Tetragonal Ta3Nb5Mo4 from first principles

This crystal was derived from Ta2Mo (P4/mmm) by replacing 62.5% of the Ta by Nb in an ordered pattern.

We optimised the atoms and lattice with plane-wave r2SCAN, keeping the symmetry. For comparison we relaxed it with the hybrid HSE06, PBEsol and the machine-learned potential SevenNet-l3i5.

Computing times, on virtual CPUs of a shared AMD EPYC server
Method | k-points | One run
r2SCAN | 7×7×7 | 86 s on 1 CPU
PBEsol | 7×7×7 | 58 s on 1 CPU
r2SCAN+SOC | 7×7×7 | 1.8 min on 2 CPUs
HSE03 | 7×7×7 | 46 s on 16 CPUs
HSE06 | 7×7×7 | 41 s on 16 CPUs
SevenNet-l3i5 | n/a | under 1 s on 1 CPU
One run is the wall time to compute the 12-atom cell from scratch, at fixed geometry with those k-points, plus any analysis of its bands, orbitals and charges, which differs between methods.

HSE06 tends to make a metal's bands too wide and its moments too large, so a GGA is often nearer to measurement. The density of states is a broadened average over interpolated bands, and can be 20% or more from the value at the Fermi level itself.

Tetragonal, I4/mmm (No. 139), with a = 4.573 Å, c = 19.637 Å
Mo 8g (0, 1/2, 0.0828)
Nb 2a (0, 0, 0), 4e (0, 0, 0.1622), 4e (0, 0, 0.3382)
Ta 2b (0, 0, 1/2), 4d (0, 1/2, 1/4)

Formation energy (eV/atom): r2SCAN gives −0.105, HSE06 gives −0.116, PBEsol gives −0.103, SevenNet-l3i5 gives −0.109
Volume per atom (Å³): r2SCAN gives 17.11, HSE06 gives 16.96, PBEsol gives 16.71, SevenNet-l3i5 gives 17.43
Bulk modulus (GPa): PBEsol gives 219, SevenNet-l3i5 gives 203
Density of states within 0.4 eV of E_F (states/eV per atom): r2SCAN gives 0.92, HSE06 gives 0.78, PBEsol gives 0.93

It has no band gap in r2SCAN, and the states at the Fermi level are mainly Nb d, Mo d and Ta d. It has none in HSE03 or HSE06 either.

At 0 K, r2SCAN finds no imaginary vibration at the zone centre, though HSE06 finds a vibration that is very soft or unstable. Its r2SCAN energy of mixing from Ta2Mo and Nb2Mo in the P4/mmm structure is +4 meV/atom.